Relaxed structures: Y6SbP2S3

The amount of Te in Y6SbP2S3 was varied, by putting it in place of one P atom in cells of 48 and 24 atoms. In each cell the atoms and the lattice relaxed.

Y6SbP2S3 (C2/m), relaxed in PBEsol:
{"group": "C2/m", "cell": {"a": 17.304, "b": 3.976, "c": 7.98, "beta": 102.72}, "sites": [["P", "4i", 0.1677, 0.5, 0.3355], ["S", "2c", 0, 0, 0.5], ["S", "4i", 0.1643, 0.5, 0.8329], ["Sb", "2a", 0, 0, 0], ["Y", "4i", 0.0034, 0.5, 0.2707], ["Y", "4i", 0.1691, 0, 0.5797], ["Y", "4i", 0.1741, 0, 0.0965]]}

Y6SbP2S3 (C2/m), relaxed in HSE06:
{"group": "C2/m", "cell": {"a": 17.484, "b": 4.013, "c": 8.058, "beta": 102.75}, "sites": [["P", "4i", 0.1677, 0.5, 0.336], ["S", "2c", 0, 0, 0.5], ["S", "4i", 0.1649, 0.5, 0.8333], ["Sb", "2a", 0, 0, 0], ["Y", "4i", 0.004, 0.5, 0.2697], ["Y", "4i", 0.1699, 0, 0.5786], ["Y", "4i", 0.1736, 0, 0.0988]]}

Te substituting for P in Y6SbP2S3 (C2/m), 12.5% Te, relaxed in r2SCAN:
48
Lattice="-8.8162 6.0617 -0.0074 -7.0188 -2.0258 -7.9045 -1.8071 -8.0912 7.8987" pbc="T T T"
S -10.235 0.004 -6.579
Y -7.429 -4.055 -5.784
Y -7.411 0 -5.783
P -13.49 2.016 -5.255
Y -10.773 1.874 -4.684
Y -10.797 -2.045 -4.575
S -7.974 -2.031 -3.977
Y -5.237 -2.03 -3.386
Y -13.892 -0.012 -3.345
P -11.171 -4.051 -2.666
P -11.185 -0.017 -2.656
Te -11.13 4.039 -2.617
Y -8.402 -4.054 -2.133
Y -8.408 -0.006 -2.141
S -5.621 -4.047 -1.334
S -14.433 -2.039 -1.333
S -5.613 -0.006 -1.333
Y -11.683 -6.049 -0.791
Y -11.711 -2.054 -0.796
Y -2.932 0.171 -0.628
Y -11.758 1.844 -0.636
Sb -8.822 -6.07 -0.008
Sb -8.832 -2.028 -0.013
Sb -8.837 2.029 -0.032
Sb -8.826 6.05 -0.027
Y -5.959 -6.071 0.768
Y -14.769 -4.046 0.772
Y -5.953 -2.029 0.771
Y -5.964 2.015 0.775
S -12.034 -4.048 1.332
S -3.223 -2.023 1.311
S -12.031 -0.019 1.316
Y -9.208 -4.049 2.128
Y -9.216 -0.003 2.115
P -6.46 -4.046 2.643
P -6.473 -0.006 2.645
P -6.47 -8.095 2.653
Y -12.572 -1.886 3.213
Y -3.771 -4.034 3.33
S -9.724 -6.076 3.937
S -0.914 -4.045 3.94
S -9.715 -2.021 3.938
Y -6.865 -6.067 4.552
Y -6.861 -2.025 4.551
P -4.154 -6.061 5.25
Y -9.916 -4.05 5.798
Y -10.2 -0.003 5.761
S -7.337 -4.044 6.598

Te substituting for P in Y6SbP2S3 (C2/m), 12.5% Te, relaxed in PBEsol:
48
Lattice="-8.6952 5.9783 -0.007 -6.924 -2.0004 -7.8006 -1.7839 -7.9817 7.7938" pbc="T T T"
S -10.088 0.006 -6.488
Y -7.347 -4.002 -5.697
Y -7.331 -0.005 -5.7
P -13.305 1.987 -5.187
Y -10.604 1.86 -4.624
Y -10.636 -2.016 -4.524
S -7.87 -2.004 -3.926
Y -5.175 -2.003 -3.325
Y -13.72 -0.015 -3.29
P -11.021 -3.998 -2.628
P -11.035 -0.015 -2.618
Te -10.977 3.982 -2.57
Y -8.28 -4 -2.117
Y -8.283 -0.006 -2.125
S -5.559 -3.993 -1.316
S -14.247 -2.015 -1.317
S -5.551 -0.006 -1.316
Y -11.532 -5.974 -0.762
Y -11.565 -2.026 -0.769
Y -2.909 0.161 -0.607
Y -11.615 1.824 -0.615
Sb -8.697 -5.992 -0.009
Sb -8.713 -2 -0.015
Sb -8.719 2.005 -0.035
Sb -8.707 5.962 -0.03
Y -5.861 -5.991 0.742
Y -14.555 -3.996 0.742
Y -5.86 -2.001 0.746
Y -5.869 1.991 0.746
S -11.859 -3.997 1.314
S -3.17 -1.996 1.295
S -11.858 -0.024 1.303
Y -9.097 -3.997 2.103
Y -9.11 -0.002 2.094
P -6.383 -7.99 2.615
P -6.372 -3.995 2.606
P -6.386 -0.004 2.606
Y -12.38 -1.876 3.169
Y -3.702 -3.983 3.278
S -9.59 -5.996 3.881
S -0.902 -3.991 3.889
S -9.581 -1.996 3.882
Y -6.786 -5.99 4.502
Y -6.78 -1.997 4.5
P -4.098 -5.984 5.184
Y -9.778 -3.997 5.702
Y -10.048 -0.006 5.673
S -7.239 -3.99 6.508

Te substituting for P in Y6SbP2S3 (C2/m), 12.5% Te, relaxed in HSE06:
48
Lattice="-8.7816 6.0377 -0.0093 -6.9936 -2.0187 -7.8782 -1.7993 -8.0605 7.8705" pbc="T T T"
S -10.194 0.003 -6.558
Y -7.399 -4.04 -5.76
Y -7.381 -0.001 -5.762
P -13.438 2.007 -5.238
Y -10.733 1.866 -4.67
Y -10.758 -2.038 -4.563
S -7.947 -2.023 -3.965
Y -5.216 -2.023 -3.374
Y -13.841 -0.013 -3.336
P -11.128 -4.037 -2.659
P -11.142 -0.017 -2.648
Te -11.083 4.022 -2.606
Y -8.367 -4.039 -2.131
Y -8.375 -0.005 -2.138
S -5.603 -4.03 -1.329
S -14.381 -2.034 -1.33
S -5.595 -0.008 -1.329
Y -11.64 -6.028 -0.793
Y -11.67 -2.047 -0.798
Y -2.926 0.171 -0.627
Y -11.719 1.834 -0.636
Sb -8.789 -6.047 -0.01
Sb -8.8 -2.021 -0.016
Sb -8.806 2.023 -0.037
Sb -8.794 6.024 -0.031
Y -5.934 -6.048 0.767
Y -14.711 -4.033 0.767
Y -5.93 -2.022 0.772
Y -5.94 2.008 0.773
S -11.985 -4.034 1.326
S -3.208 -2.015 1.302
S -11.981 -0.022 1.308
Y -9.167 -4.035 2.123
Y -9.18 -0.004 2.107
P -6.446 -8.065 2.644
P -6.434 -4.032 2.632
P -6.448 -0.006 2.635
Y -12.525 -1.88 3.199
Y -3.757 -4.02 3.315
S -9.688 -6.054 3.92
S -0.913 -4.031 3.925
S -9.679 -2.014 3.921
Y -6.839 -6.042 4.534
Y -6.834 -2.02 4.534
P -4.137 -6.04 5.231
Y -10.159 -0.004 5.736
Y -9.87 -4.035 5.77
S -7.306 -4.028 6.576

Te substituting for P in Y6SbP2S3 (C2/m), 25% Te, relaxed in r2SCAN:
24
Lattice="0.0065 8.1381 0.0009 1.8068 0.0005 -7.9088 -8.8472 -2.0415 -0.0079" pbc="T T T"
Y -4.171 2.031 -7.147
Y -4.158 6.104 -7.132
S -1.413 2.028 -6.57
S -1.421 6.103 -6.566
Y -7.431 -0.002 -5.805
Y -7.428 4.058 -5.791
P -4.688 -0.006 -5.26
P -4.677 4.067 -5.265
Y -1.971 0.135 -4.683
Y -1.97 3.929 -4.683
S 0.853 0.006 -3.981
S 0.897 4.066 -3.966
Y -5.076 2.033 -3.356
Y -5.239 6.098 -3.408
P -2.366 2.03 -2.643
Te -2.312 6.099 -2.615
Y 0.422 2.037 -2.133
Y -8.133 4.062 -2.1
S -5.633 -0.015 -1.348
S -5.552 4.076 -1.317
Y -2.955 0.152 -0.634
Y -2.927 3.905 -0.621
Sb -0.007 4.084 -0.026
Sb -0.011 8.125 -0.024

Te substituting for P in Y6SbP2S3 (C2/m), 25% Te, relaxed in PBEsol:
24
Lattice="0.0075 8.0241 0.0004 1.7896 0.0013 -7.8073 -8.7288 -2.0142 0.0003" pbc="T T T"
Y -4.092 2.003 -7.07
Y -4.083 6.018 -7.055
S -1.382 1.999 -6.473
S -1.386 6.016 -6.48
Y -7.35 -0.004 -5.718
Y -7.342 4.001 -5.705
P -4.621 -0.004 -5.193
P -4.608 4.01 -5.193
Y -1.922 0.119 -4.622
Y -1.916 3.887 -4.621
S 0.843 0.005 -3.934
S 0.891 4.01 -3.918
Y -5.018 2 -3.296
Y -5.17 6.019 -3.344
P -2.331 2.001 -2.602
Te -2.277 6.012 -2.564
Y 0.434 2.008 -2.118
Y -8.018 4.007 -2.085
S -5.568 -0.013 -1.325
S -5.478 4.018 -1.299
Y -2.932 0.141 -0.606
Y -2.898 3.855 -0.592
Sb -0.005 4.031 -0.03
Sb -0.013 8.009 -0.03

Te substituting for P in Y6SbP2S3 (C2/m), 25% Te, relaxed in HSE06:
24
Lattice="0.0067 8.1065 0.0017 1.7983 -0.0002 -7.8769 -8.8154 -2.0339 -0.0103" pbc="T T T"
Y -4.156 2.024 -7.121
Y -4.145 6.079 -7.105
S -1.405 2.019 -6.541
S -1.415 6.079 -6.539
Y -7.404 -0.003 -5.785
Y -7.399 4.041 -5.766
P -4.673 -0.006 -5.24
P -4.662 4.051 -5.245
Y -1.969 0.134 -4.666
Y -1.968 3.914 -4.665
S 0.847 0.008 -3.966
S 0.889 4.049 -3.95
Y -5.217 6.071 -3.394
Y -5.058 2.026 -3.342
P -2.355 2.021 -2.632
Te -2.298 6.075 -2.599
Y 0.422 2.03 -2.123
Y -8.096 4.047 -2.098
S -5.616 -0.018 -1.346
S -5.531 4.062 -1.313
Y -2.952 0.153 -0.631
Y -2.922 3.886 -0.619
Sb -0.01 4.072 -0.027
Sb -0.015 8.09 -0.025
